Monoclinic InTaS2Se2 from first principles

The starting structure is that of ZrSSe (P3m1), with Zr replaced by equal parts of In and Ta in one ordered arrangement.

Structure relaxed by PBE+D3(BJ) in the program VASP. Also run on that structure: G0W0@PBE (VASP). Relaxed separately: the machine-learned potential PET-MAD-S 1.6+D3(BJ).

Computing times, on virtual CPUs of a shared server
Method | k-points | One run
PBE+D3(BJ) (VASP) | 5×7×4 | not given
r2SCAN+rVV10 (VASP) | 5×7×4 | not given
PBE0 (PySCF) | 3×4×2 | 43 min on 1 CPU
G0W0@PBE (VASP) | 2×3×2 | not given
PET-MAD-S 1.6+D3(BJ) | n/a | under 1 s on 1 CPU
One run is the wall time to compute the 6-atom cell from scratch, at fixed geometry with those k-points, plus any analysis of its bands, orbitals and charges, which differs between methods.

The G0W0@PBE k-mesh misses a band edge, which was reached by a step of 0.31 eV along the PBE+D3(BJ) bands. The formation energy's elemental references include the S8 molecule.

data_InTaS2Se2
_symmetry_space_group_name_H-M 'Pm'
_symmetry_Int_Tables_number 6
_cell_length_a 5.824
_cell_length_b 3.615
_cell_length_c 6.683
_cell_angle_alpha 90
_cell_angle_beta 92.28
_cell_angle_gamma 90
loop_
_atom_site_label
_atom_site_fract_x
_atom_site_fract_y
_atom_site_fract_z
S1 0.2572 0.5 0.1397
S2 0.2464 0 0.6857
Se1 0.7555 0 0.2987
Se2 0.7315 0.5 0.8601
In1 0.9704 0.5 0.525
Ta1 0.039 0 0.9907

Ta has 3 S at 2.40 to 2.41 and 3 Se at 2.67 to 2.69 Å; In has 2 S at 2.62 and 3 Se at 2.64 to 2.68 Å.

Method | Band gap (eV) | Formation energy (eV/atom) | Volume per atom (Å³) | Highest TO phonon at Γ (cm⁻¹)
PBE+D3(BJ) | 0.05 | −0.657 | 23.43 | 328
G0W0@PBE | 0.45 | n/a | n/a | n/a
PET-MAD-S 1.6+D3(BJ) | n/a | −0.838 | 23.49 | 334

The hybrid PBE0 in the program PySCF disagrees on the band gap, giving 1.23 eV.

At 0 K, PBE+D3(BJ) finds it unstable, with imaginary vibration at the zone centre (down to 112i cm⁻¹).